Relaxed structures: K2CuFeF6

In K2CuFeF6, every F atom was replaced by H, Cl or Br. Each began in the structure of K2CuFeF6, and the atoms and the lattice relaxed within its symmetry.

K2CuFeF6 (P4/mmm), spin-polarized, relaxed in PBE (Quantum ESPRESSO):
{"group": "P4/mmm", "cell": {"a": 4.072, "c": 8.814}, "sites": [["Cu", "1a", 0, 0, 0], ["F", "2e", 0, 0.5, 0.5], ["F", "2f", 0, 0.5, 0], ["F", "2g", 0, 0, 0.2786], ["Fe", "1b", 0, 0, 0.5], ["K", "2h", 0.5, 0.5, 0.231]]}

K2CuFeF6 (P4/mmm), spin-polarized, relaxed in AM05 (SIESTA):
{"group": "P4/mmm", "cell": {"a": 4.042, "c": 8.567}, "sites": [["Cu", "1a", 0, 0, 0], ["F", "2e", 0, 0.5, 0.5], ["F", "2f", 0, 0.5, 0], ["F", "2g", 0, 0, 0.2727], ["Fe", "1b", 0, 0, 0.5], ["K", "2h", 0.5, 0.5, 0.2303]]}

K2CuFeH6 (P4/mmm), spin-polarized, relaxed in AM05 (SIESTA):
{"group": "P4/mmm", "cell": {"a": 3.496, "c": 8.847}, "sites": [["Cu", "1a", 0, 0, 0], ["Fe", "1b", 0, 0, 0.5], ["H", "2e", 0, 0.5, 0.5], ["H", "2f", 0, 0.5, 0], ["H", "2g", 0, 0, 0.3176], ["K", "2h", 0.5, 0.5, 0.2504]]}

K2CuFeCl6 (P4/mmm), spin-polarized, unstable to distortion according to a learned potential, relaxed in AM05 (SIESTA):
{"group": "P4/mmm", "cell": {"a": 4.827, "c": 9.941}, "sites": [["Cl", "2e", 0, 0.5, 0.5], ["Cl", "2f", 0, 0.5, 0], ["Cl", "2g", 0, 0, 0.2629], ["Cu", "1a", 0, 0, 0], ["Fe", "1b", 0, 0, 0.5], ["K", "2h", 0.5, 0.5, 0.2317]]}

K2CuFeBr6 (P4/mmm), spin-polarized, unstable to distortion according to a learned potential, relaxed in AM05 (SIESTA):
{"group": "P4/mmm", "cell": {"a": 5.131, "c": 10.495}, "sites": [["Br", "2e", 0, 0.5, 0.5], ["Br", "2f", 0, 0.5, 0], ["Br", "2g", 0, 0, 0.261], ["Cu", "1a", 0, 0, 0], ["Fe", "1b", 0, 0, 0.5], ["K", "2h", 0.5, 0.5, 0.2307]]}
